Crystal record: HfZrNbS6 (P3m1)

The starting structure is that of HfS2 (P-3m1), with 1/3 of the Hf replaced by Zr and 1/3 of the Hf replaced by Nb in one ordered arrangement.

Structure relaxed by PBE+D3(BJ) in the program VASP.

Computing times, on virtual CPUs of a shared server
Method | k-points | One run
PBE+D3(BJ) (VASP) | 10×10×2 | 2.7 min on 2 CPUs
One run is the wall time to compute the 9-atom cell from scratch, at fixed geometry with those k-points, plus any analysis of its bands, orbitals and charges, which differs between methods.

The density of states is a broadened average over interpolated bands, and can be 20% or more from the value at the Fermi level itself. The formation energy's elemental references include the S8 molecule. The k-mesh alone can make changes of about 3% in the density of states, so its trend here is hardly resolved.

The crystal is trigonal, P3m1 (No. 156), with a = 3.520 Å, c = 17.166 Å. Its sites are S 1c (2/3, 1/3, 0.2477), 1b (1/3, 2/3, 0.0902), 1c (2/3, 1/3, 0.5782), 1b (1/3, 2/3, 0.4184), 1c (2/3, 1/3, 0.9138), 1b (1/3, 2/3, 0.7517); Zr 1a (0, 0, 0.0019); Nb 1a (0, 0, 0.3330); Hf 1a (0, 0, 0.6651).

Property | PBE+D3(BJ)
Formation energy (eV/atom) | −1.465
Volume per atom (Å³) | 20.47
Density of states at E_F (states/eV per atom) | 0.30

It has no band gap in PBE+D3(BJ), and the states at the Fermi level are mainly Nb d.